Relaxed structures: CrFeIr2

Biaxial strain was applied to CrFeIr2 in the (001) plane. Positive strain is tensile. Indices refer to the conventional cell of the ordered crystal (Pmmm). On the tetragonal axes of the simpler crystal in which Cr and Fe aren't told apart, (001) is of the type {100}. The atoms and the rest of the lattice relaxed, so that the only stress is the imposed one.

CrFeIr2 (Pmmm), spin-polarized, relaxed in LDA (our DFT code):
{"group": "Pmmm", "cell": {"a": 2.616, "b": 3.588, "c": 5.234}, "sites": [["Cr", "1a", 0, 0, 0], ["Fe", "1c", 0, 0, 0.5], ["Ir", "2t", 0.5, 0.5, 0.2509]]}

CrFeIr2 (Pmmm), +1% biaxial strain in the (001) plane, spin-polarized, relaxed in PBEsol (VASP) (doubtful):
{"group": "Pmmm", "cell": {"a": 2.676, "b": 3.644, "c": 5.289}, "sites": [["Cr", "1a", 0, 0, 0], ["Fe", "1c", 0, 0, 0.5], ["Ir", "2t", 0.5, 0.5, 0.2496]]}

CrFeIr2 (Pmmm), +1% biaxial strain in the (001) plane, spin-polarized, relaxed in LDA (our DFT code):
{"group": "Pmmm", "cell": {"a": 2.642, "b": 3.624, "c": 5.212}, "sites": [["Cr", "1a", 0, 0, 0], ["Fe", "1c", 0, 0, 0.5], ["Ir", "2t", 0.5, 0.5, 0.2507]]}

CrFeIr2 (Pmmm), +1% biaxial strain in the (001) plane, spin-polarized, relaxed in r2SCAN (our DFT code) (doubtful):
{"group": "Pmmm", "cell": {"a": 2.797, "b": 3.572, "c": 5.52}, "sites": [["Cr", "1a", 0, 0, 0], ["Fe", "1c", 0, 0, 0.5], ["Ir", "2t", 0.5, 0.5, 0.2501]]}

CrFeIr2 (Pmmm), +2% biaxial strain in the (001) plane, spin-polarized, relaxed in PBEsol (VASP) (doubtful):
{"group": "Pmmm", "cell": {"a": 2.703, "b": 3.68, "c": 5.268}, "sites": [["Cr", "1a", 0, 0, 0], ["Fe", "1c", 0, 0, 0.5], ["Ir", "2t", 0.5, 0.5, 0.2498]]}

CrFeIr2 (Pmmm), +2% biaxial strain in the (001) plane, spin-polarized, relaxed in LDA (our DFT code) (doubtful):
{"group": "Pmmm", "cell": {"a": 2.668, "b": 3.66, "c": 5.192}, "sites": [["Cr", "1a", 0, 0, 0], ["Fe", "1c", 0, 0, 0.5], ["Ir", "2t", 0.5, 0.5, 0.2506]]}

CrFeIr2 (Pmmm), +2% biaxial strain in the (001) plane, spin-polarized, relaxed in r2SCAN (our DFT code) (doubtful):
{"group": "Pmmm", "cell": {"a": 2.824, "b": 3.607, "c": 5.487}, "sites": [["Cr", "1a", 0, 0, 0], ["Fe", "1c", 0, 0, 0.5], ["Ir", "2t", 0.5, 0.5, 0.2505]]}

CrFeIr2 (Pmmm), +3% biaxial strain in the (001) plane, spin-polarized, relaxed in PBEsol (VASP) (doubtful):
{"group": "Pmmm", "cell": {"a": 2.729, "b": 3.716, "c": 5.248}, "sites": [["Cr", "1a", 0, 0, 0], ["Fe", "1c", 0, 0, 0.5], ["Ir", "2t", 0.5, 0.5, 0.2499]]}

CrFeIr2 (Pmmm), +3% biaxial strain in the (001) plane, spin-polarized, relaxed in LDA (our DFT code):
{"group": "Pmmm", "cell": {"a": 2.694, "b": 3.696, "c": 5.173}, "sites": [["Cr", "1a", 0, 0, 0], ["Fe", "1c", 0, 0, 0.5], ["Ir", "2t", 0.5, 0.5, 0.2505]]}

CrFeIr2 (Pmmm), +3% biaxial strain in the (001) plane, spin-polarized, relaxed in r2SCAN (our DFT code) (doubtful):
{"group": "Pmmm", "cell": {"a": 2.852, "b": 3.642, "c": 5.456}, "sites": [["Cr", "1a", 0, 0, 0], ["Fe", "1c", 0, 0, 0.5], ["Ir", "2t", 0.5, 0.5, 0.2509]]}

CrFeIr2 (Pmmm), +3% biaxial strain in the (001) plane, other dimensions held, spin-polarized, relaxed in PBEsol (VASP) (doubtful):
{"group": "Pmmm", "cell": {"a": 2.729, "b": 3.716, "c": 5.312}, "sites": [["Cr", "1a", 0, 0, 0], ["Fe", "1c", 0, 0, 0.5], ["Ir", "2t", 0.5, 0.5, 0.2495]]}

CrFeIr2 (Pmmm), +3% biaxial strain in the (001) plane, other dimensions held, spin-polarized, relaxed in LDA (our DFT code):
{"group": "Pmmm", "cell": {"a": 2.694, "b": 3.696, "c": 5.234}, "sites": [["Cr", "1a", 0, 0, 0], ["Fe", "1c", 0, 0, 0.5], ["Ir", "2t", 0.5, 0.5, 0.2501]]}

CrFeIr2 (Pmmm), +3% biaxial strain in the (001) plane, other dimensions held, spin-polarized, relaxed in r2SCAN (our DFT code) (doubtful):
{"group": "Pmmm", "cell": {"a": 2.852, "b": 3.642, "c": 5.494}, "sites": [["Cr", "1a", 0, 0, 0], ["Fe", "1c", 0, 0, 0.5], ["Ir", "2t", 0.5, 0.5, 0.2508]]}
